Relaxed structures: WSe2

Shear strain was applied to WSe2 between [1-100] and [11-20]. The strain is the decrease of the right angle between them, in hundredths of a radian. Only the atoms relaxed in the strained cells.

WSe2 (P63/mmc), +2.25% shear strain between [1-100] and [11-20], relaxed in HSE06+D3 (VASP):
{"group": "P2_1/m", "cell": {"a": 3.235, "b": 13.133, "c": 3.267, "beta": 119.03}, "sites": [["Se", "4f", 0.3332, 0.6234, 0.6697], ["W", "2e", 0.3334, 0.25, 0.6661]]}

WSe2 (P63/mmc), +2.25% shear strain between [1-100] and [11-20], relaxed in rVV10 (our DFT code):
{"group": "P2_1/m", "cell": {"a": 3.319, "b": 13.186, "c": 3.352, "beta": 119.03}, "sites": [["Se", "4f", 0.3331, 0.6213, 0.6704], ["W", "2e", 0.3334, 0.25, 0.6655]]}

WSe2 (P63/mmc), +2.25% shear strain between [1-100] and [11-20], relaxed in r2SCAN+D3(BJ) (our DFT code):
{"group": "P2_1/m", "cell": {"a": 3.265, "b": 13.077, "c": 3.297, "beta": 119.03}, "sites": [["Se", "4f", 0.3331, 0.6228, 0.6702], ["W", "2e", 0.3335, 0.25, 0.6656]]}

WSe2 (P63/mmc), +2.25% shear strain between [1-100] and [11-20], relaxed in LDA (VASP):
{"group": "P2_1/m", "cell": {"a": 3.225, "b": 12.828, "c": 3.257, "beta": 119.03}, "sites": [["Se", "4f", 0.3331, 0.6197, 0.6698], ["W", "2e", 0.3334, 0.25, 0.6663]]}

WSe2 (P63/mmc), +2.25% shear strain between [1-100] and [11-20], relaxed in rev-vdW-DF2 (CP2K):
{"group": "P2_1/m", "cell": {"a": 3.275, "b": 13.19, "c": 3.307, "beta": 119.03}, "sites": [["Se", "4f", 0.3331, 0.6221, 0.6714], ["W", "2e", 0.3334, 0.25, 0.6645]]}

WSe2 (P63/mmc), +4.5% shear strain between [1-100] and [11-20], relaxed in HSE06+D3 (VASP):
{"group": "P2_1/m", "cell": {"a": 3.203, "b": 13.133, "c": 3.267, "beta": 118.05}, "sites": [["Se", "4f", 0.3326, 0.6234, 0.6729], ["W", "2e", 0.3336, 0.25, 0.6651]]}

WSe2 (P63/mmc), +4.5% shear strain between [1-100] and [11-20], relaxed in rVV10 (our DFT code):
{"group": "P2_1/m", "cell": {"a": 3.287, "b": 13.186, "c": 3.353, "beta": 118.05}, "sites": [["Se", "4f", 0.3324, 0.6214, 0.6737], ["W", "2e", 0.3338, 0.25, 0.6645]]}

WSe2 (P63/mmc), +4.5% shear strain between [1-100] and [11-20], relaxed in r2SCAN+D3(BJ) (our DFT code):
{"group": "P2_1/m", "cell": {"a": 3.233, "b": 13.077, "c": 3.298, "beta": 118.05}, "sites": [["Se", "4f", 0.3325, 0.6228, 0.6736], ["W", "2e", 0.3337, 0.25, 0.6645]]}

WSe2 (P63/mmc), +4.5% shear strain between [1-100] and [11-20], relaxed in LDA (VASP):
{"group": "P2_1/m", "cell": {"a": 3.193, "b": 12.828, "c": 3.257, "beta": 118.05}, "sites": [["Se", "4f", 0.3327, 0.6197, 0.6728], ["W", "2e", 0.3336, 0.25, 0.6659]]}

WSe2 (P63/mmc), +4.5% shear strain between [1-100] and [11-20], relaxed in r2SCAN+rVV10 (VASP):
{"group": "P2_1/m", "cell": {"a": 3.234, "b": 13.168, "c": 3.299, "beta": 118.05}, "sites": [["Se", "4f", 0.3331, 0.6236, 0.6735], ["W", "2e", 0.3331, 0.25, 0.6647]]}

WSe2 (P63/mmc), +4.5% shear strain between [1-100] and [11-20], relaxed in rev-vdW-DF2 (CP2K):
{"group": "P2_1/m", "cell": {"a": 3.242, "b": 13.19, "c": 3.308, "beta": 118.05}, "sites": [["Se", "4f", 0.3324, 0.6221, 0.6758], ["W", "2e", 0.3338, 0.25, 0.6625]]}

WSe2 (P63/mmc), +6.75% shear strain between [1-100] and [11-20], relaxed in HSE06+D3 (VASP):
{"group": "P2_1/m", "cell": {"a": 3.172, "b": 13.133, "c": 3.268, "beta": 117.07}, "sites": [["Se", "4f", 0.3318, 0.6235, 0.6743], ["W", "2e", 0.3338, 0.25, 0.666]]}

WSe2 (P63/mmc), +6.75% shear strain between [1-100] and [11-20], relaxed in rVV10 (our DFT code):
{"group": "P2_1/m", "cell": {"a": 3.254, "b": 13.186, "c": 3.354, "beta": 117.07}, "sites": [["Se", "4f", 0.3318, 0.6214, 0.6774], ["W", "2e", 0.3339, 0.25, 0.6632]]}

WSe2 (P63/mmc), +6.75% shear strain between [1-100] and [11-20], relaxed in r2SCAN+D3(BJ) (our DFT code):
{"group": "P2_1/m", "cell": {"a": 3.201, "b": 13.077, "c": 3.299, "beta": 117.07}, "sites": [["Se", "4f", 0.3318, 0.6228, 0.6764], ["W", "2e", 0.3339, 0.25, 0.664]]}

WSe2 (P63/mmc), +6.75% shear strain between [1-100] and [11-20], relaxed in LDA (VASP):
{"group": "P2_1/m", "cell": {"a": 3.162, "b": 12.828, "c": 3.258, "beta": 117.07}, "sites": [["Se", "4f", 0.3316, 0.6197, 0.6745], ["W", "2e", 0.3341, 0.25, 0.6667]]}

WSe2 (P63/mmc), +6.75% shear strain between [1-100] and [11-20], relaxed in r2SCAN+rVV10 (VASP):
{"group": "P2_1/m", "cell": {"a": 3.203, "b": 13.168, "c": 3.3, "beta": 117.07}, "sites": [["Se", "4f", 0.332, 0.6236, 0.676], ["W", "2e", 0.3337, 0.25, 0.6644]]}

WSe2 (P63/mmc), +6.75% shear strain between [1-100] and [11-20], relaxed in rev-vdW-DF2 (CP2K):
{"group": "P2_1/m", "cell": {"a": 3.211, "b": 13.19, "c": 3.309, "beta": 117.07}, "sites": [["Se", "4f", 0.3313, 0.6221, 0.6806], ["W", "2e", 0.3344, 0.25, 0.6602]]}
